Relaxed structures: WMoSSe3

In WMoSSe3, one Mo atom in 4 was replaced by V, Nb or Sb. All runs used one cell of 24 atoms, in which the atoms and the lattice relaxed.

V substituting for Mo in WMoSSe3 (P3m1), 1 in 4, spin-polarized, relaxed in PBE+D3(BJ) (VASP):
{"group": "P3m1", "cell": {"a": 6.498, "c": 12.489}, "sites": [["Mo", "3d", 0.5009, 0.0018, 0.2525], ["S", "1a", 0, 0, 0.6206], ["S", "3d", 0.0003, 0.5001, 0.6205], ["Se", "1a", 0, 0, 0.8795], ["Se", "1c", "2/3", "1/3", 0.117], ["Se", "1c", "2/3", "1/3", 0.388], ["Se", "3d", 0.0002, 0.5001, 0.8796], ["Se", "3d", 0.1635, 0.3269, 0.3845], ["Se", "3d", 0.1636, 0.3271, 0.1203], ["V", "1a", 0, 0, 0.2524], ["W", "1c", "2/3", "1/3", 0.7426], ["W", "3d", 0.1667, 0.3333, 0.7426]]}

Nb substituting for Mo in WMoSSe3 (P3m1), 1 in 4, relaxed in PBE+D3(BJ) (VASP):
{"group": "P3m1", "cell": {"a": 6.529, "c": 12.522}, "sites": [["Mo", "3d", 0.0012, 0.5006, 0.2524], ["Nb", "1a", 0, 0, 0.2525], ["S", "1a", 0, 0, 0.6213], ["S", "3d", 0.0001, 0.5001, 0.6213], ["Se", "1a", 0, 0, 0.8789], ["Se", "1c", "2/3", "1/3", 0.119], ["Se", "1c", "2/3", "1/3", 0.3859], ["Se", "3d", 0.1686, 0.3372, 0.3883], ["Se", "3d", 0.1686, 0.3372, 0.1165], ["Se", "3d", 0.5, 0.0001, 0.8788], ["W", "1c", "2/3", "1/3", 0.7425], ["W", "3d", 0.1667, 0.3333, 0.7426]]}

Sb substituting for Mo in WMoSSe3 (P3m1), 1 in 4, spin-polarized, relaxed in PBE+D3(BJ) (VASP):
{"group": "P3m1", "cell": {"a": 6.634, "c": 12.498}, "sites": [["Mo", "3d", 0.0045, 0.5023, 0.2522], ["S", "1a", 0, 0, 0.6226], ["S", "3d", 0.0002, 0.5001, 0.6224], ["Sb", "1a", 0, 0, 0.2534], ["Se", "1a", 0, 0, 0.8777], ["Se", "1c", "2/3", "1/3", 0.1218], ["Se", "1c", "2/3", "1/3", 0.3826], ["Se", "3d", 0.1763, 0.3525, 0.1137], ["Se", "3d", 0.177, 0.354, 0.3911], ["Se", "3d", 0.5001, 0.0002, 0.8777], ["W", "1c", "2/3", "1/3", 0.7425], ["W", "3d", 0.1667, 0.3335, 0.7428]]}
